Relaxed structures: BaSrSbI

In BaSrSbI, every I atom was replaced by Cl or Br. Each began in the structure of BaSrSbI, and the atoms and the lattice relaxed within its symmetry.

BaSrSbI (R3m), relaxed in PBEsol (our DFT code):
{"group": "R3m", "cell": {"a": 4.893, "c": 23.746}, "sites": [["Ba", "3a", 0, 0, 0.9991], ["I", "3a", 0, 0, 0.2343], ["Sb", "3a", 0, 0, 0.7423], ["Sr", "3a", 0, 0, 0.4768]]}

BaSrSbI (R3m), relaxed in r2SCAN (our DFT code):
{"group": "R3m", "cell": {"a": 4.97, "c": 24.301}, "sites": [["Ba", "3a", 0, 0, 0.9999], ["I", "3a", 0, 0, 0.7656], ["Sb", "3a", 0, 0, 0.2576], ["Sr", "3a", 0, 0, 0.5245]]}

BaSrSbI (R3m), relaxed in PBEsol+D3(BJ) (Quantum ESPRESSO):
{"group": "R3m", "cell": {"a": 4.825, "c": 23.068}, "sites": [["Ba", "3a", 0, 0, 0.0024], ["I", "3a", 0, 0, 0.7663], ["Sb", "3a", 0, 0, 0.2574], ["Sr", "3a", 0, 0, 0.5215]]}

BaSrSbI (R3m), relaxed in r2SCAN+rVV10+SOC (our DFT code):
{"group": "R3m", "cell": {"a": 4.939, "c": 23.965}, "sites": [["Ba", "3a", 0, 0, 0.0007], ["I", "3a", 0, 0, 0.7657], ["Sb", "3a", 0, 0, 0.2575], ["Sr", "3a", 0, 0, 0.5236]]}

BaSrSbI (R3m), relaxed in rev-vdW-DF2 (CP2K):
{"group": "R3m", "cell": {"a": 4.957, "c": 24.307}, "sites": [["Ba", "3a", 0, 0, 0.9997], ["I", "3a", 0, 0, 0.2337], ["Sb", "3a", 0, 0, 0.7428], ["Sr", "3a", 0, 0, 0.4763]]}

BaSrSbCl (R3m), relaxed in PBEsol (our DFT code):
{"group": "R3m", "cell": {"a": 4.808, "c": 21.405}, "sites": [["Ba", "3a", 0, 0, 0.9887], ["Cl", "3a", 0, 0, 0.2358], ["Sb", "3a", 0, 0, 0.7425], ["Sr", "3a", 0, 0, 0.4853]]}

BaSrSbCl (R3m), relaxed in PBEsol+D3(BJ) (Quantum ESPRESSO):
{"group": "R3m", "cell": {"a": 4.787, "c": 20.194}, "sites": [["Ba", "3a", 0, 0, 0.9857], ["Cl", "3a", 0, 0, 0.2349], ["Sb", "3a", 0, 0, 0.7432], ["Sr", "3a", 0, 0, 0.4887]]}

BaSrSbCl (R3m), relaxed in r2SCAN+rVV10+SOC (our DFT code):
{"group": "R3m", "cell": {"a": 4.869, "c": 21.313}, "sites": [["Ba", "3a", 0, 0, 0.0117], ["Cl", "3a", 0, 0, 0.7643], ["Sb", "3a", 0, 0, 0.2571], ["Sr", "3a", 0, 0, 0.5145]]}

BaSrSbCl (R3m), relaxed in rev-vdW-DF2 (CP2K):
{"group": "R3m", "cell": {"a": 4.877, "c": 21.983}, "sites": [["Ba", "3a", 0, 0, 0.0102], ["Cl", "3a", 0, 0, 0.765], ["Sb", "3a", 0, 0, 0.2568], ["Sr", "3a", 0, 0, 0.5155]]}

BaSrSbBr (R3m), relaxed in PBEsol (our DFT code):
{"group": "R3m", "cell": {"a": 4.842, "c": 22.401}, "sites": [["Ba", "3a", 0, 0, 0.0066], ["Br", "3a", 0, 0, 0.7651], ["Sb", "3a", 0, 0, 0.2576], ["Sr", "3a", 0, 0, 0.5183]]}

BaSrSbBr (R3m), relaxed in r2SCAN (our DFT code):
{"group": "R3m", "cell": {"a": 4.915, "c": 22.889}, "sites": [["Ba", "3a", 0, 0, 0.0056], ["Br", "3a", 0, 0, 0.765], ["Sb", "3a", 0, 0, 0.2574], ["Sr", "3a", 0, 0, 0.5197]]}

BaSrSbBr (R3m), relaxed in PBEsol+D3(BJ) (Quantum ESPRESSO):
{"group": "R3m", "cell": {"a": 4.792, "c": 21.553}, "sites": [["Ba", "3a", 0, 0, 0.0086], ["Br", "3a", 0, 0, 0.7659], ["Sb", "3a", 0, 0, 0.2571], ["Sr", "3a", 0, 0, 0.516]]}

BaSrSbBr (R3m), relaxed in r2SCAN+rVV10+SOC (our DFT code):
{"group": "R3m", "cell": {"a": 4.891, "c": 22.477}, "sites": [["Ba", "3a", 0, 0, 0.0067], ["Br", "3a", 0, 0, 0.7652], ["Sb", "3a", 0, 0, 0.2573], ["Sr", "3a", 0, 0, 0.5185]]}

BaSrSbBr (R3m), relaxed in rev-vdW-DF2 (CP2K):
{"group": "R3m", "cell": {"a": 4.909, "c": 23.031}, "sites": [["Ba", "3a", 0, 0, 0.9944], ["Br", "3a", 0, 0, 0.2343], ["Sb", "3a", 0, 0, 0.743], ["Sr", "3a", 0, 0, 0.4807]]}

BaSrSbBr (R3m), held on the lattice of BaSrSbI, relaxed in HSE06 (our DFT code):
{"group": "R3m", "cell": {"a": 4.968, "c": 24.347}, "sites": [["Ba", "3a", 0, 0, 0.9976], ["Br", "3a", 0, 0, 0.2369], ["Sb", "3a", 0, 0, 0.742], ["Sr", "3a", 0, 0, 0.476]]}

BaSrSbBr (R3m), held on the lattice of BaSrSbI, relaxed in PBEsol (our DFT code):
{"group": "R3m", "cell": {"a": 4.893, "c": 23.746}, "sites": [["Ba", "3a", 0, 0, 0.9962], ["Br", "3a", 0, 0, 0.2359], ["Sb", "3a", 0, 0, 0.742], ["Sr", "3a", 0, 0, 0.4783]]}

BaSrSbBr (R3m), held on the lattice of BaSrSbI, relaxed in r2SCAN (our DFT code):
{"group": "R3m", "cell": {"a": 4.97, "c": 24.3}, "sites": [["Ba", "3a", 0, 0, 0.9971], ["Br", "3a", 0, 0, 0.2363], ["Sb", "3a", 0, 0, 0.7422], ["Sr", "3a", 0, 0, 0.4768]]}

BaSrSbBr (R3m), held on the lattice of BaSrSbI, relaxed in PBEsol+D3(BJ) (Quantum ESPRESSO):
{"group": "R3m", "cell": {"a": 4.825, "c": 23.073}, "sites": [["Ba", "3a", 0, 0, 0.0054], ["Br", "3a", 0, 0, 0.7653], ["Sb", "3a", 0, 0, 0.2576], ["Sr", "3a", 0, 0, 0.5193]]}

BaSrSbBr (R3m), held on the lattice of BaSrSbI, relaxed in r2SCAN+rVV10+SOC (our DFT code):
{"group": "R3m", "cell": {"a": 4.939, "c": 23.966}, "sites": [["Ba", "3a", 0, 0, 0.0037], ["Br", "3a", 0, 0, 0.7642], ["Sb", "3a", 0, 0, 0.2577], ["Sr", "3a", 0, 0, 0.5219]]}

BaSrSbBr (R3m), held on the lattice of BaSrSbI, relaxed in rev-vdW-DF2 (CP2K):
{"group": "R3m", "cell": {"a": 4.957, "c": 24.307}, "sites": [["Ba", "3a", 0, 0, 0.9967], ["Br", "3a", 0, 0, 0.235], ["Sb", "3a", 0, 0, 0.7426], ["Sr", "3a", 0, 0, 0.478]]}
